Mn6IrNi (P-6m2)

This crystal was derived from Mn6IrPt (P-6m2; itself made from Mn3Pt by substitution) by replacing Pt by Ni.

GPAW relaxed the cell in PBE, with GPAW's PBE PAW data sets, plane waves to 600 eV, Gaussian smearing of 0.1 eV. A copy was also relaxed with the machine-learned potential MACE-MPA-0 and r2SCAN (VASP).

Computing times, on virtual CPUs of a shared server
Method | k-points | One run
PBE (GPAW) | 8×8×9 | 97 s on 6 CPUs
r2SCAN (VASP) | 8×8×9 | not given
MACE-MPA-0 | n/a | under 1 s on 1 CPU
One run is the wall time to compute the 8-atom cell from scratch, at fixed geometry with those k-points, plus any analysis of its bands, orbitals and charges, which differs between methods.

The density of states is a broadened average over interpolated bands, and can be 20% or more from the value at the Fermi level itself. The properties listed below are for a state with no moment on Mn or Ni. The formation energy's elemental references include antiferromagnetic fcc Mn. A review of the runs doubts the formation energy from r2SCAN (VASP), as a missing or small moment may come from starting with too little spin, or none.

{"space_group": "P-6m2 (No. 187)", "abc_angstrom": [5.102, 5.102, 4.006], "angles": [90, 90, 120], "sites": [["Mn", "3j", 0.0235, 0.5117, 0], ["Mn", "3k", 0.1726, 0.3452, 0.5], ["Ir", "1f", 0.6667, 0.3333, 0.5], ["Ni", "1a", 0, 0, 0]]}

At 0 K, MACE-MPA-0 finds no imaginary vibration in a supercell of 64 atoms.

Method | Formation energy (eV/atom) | Volume per atom (Å³) | Bulk modulus (GPa) | Density of states at E_F (states/eV per atom)
PBE | −0.101 | 11.29 | n/a | 0.83
MACE-MPA-0 | −0.112 | 11.54 | 152 | n/a
r2SCAN | 0.263 | 10.94 | n/a | 0.76

It has no band gap in PBE, and the states at the Fermi level are mainly Mn d.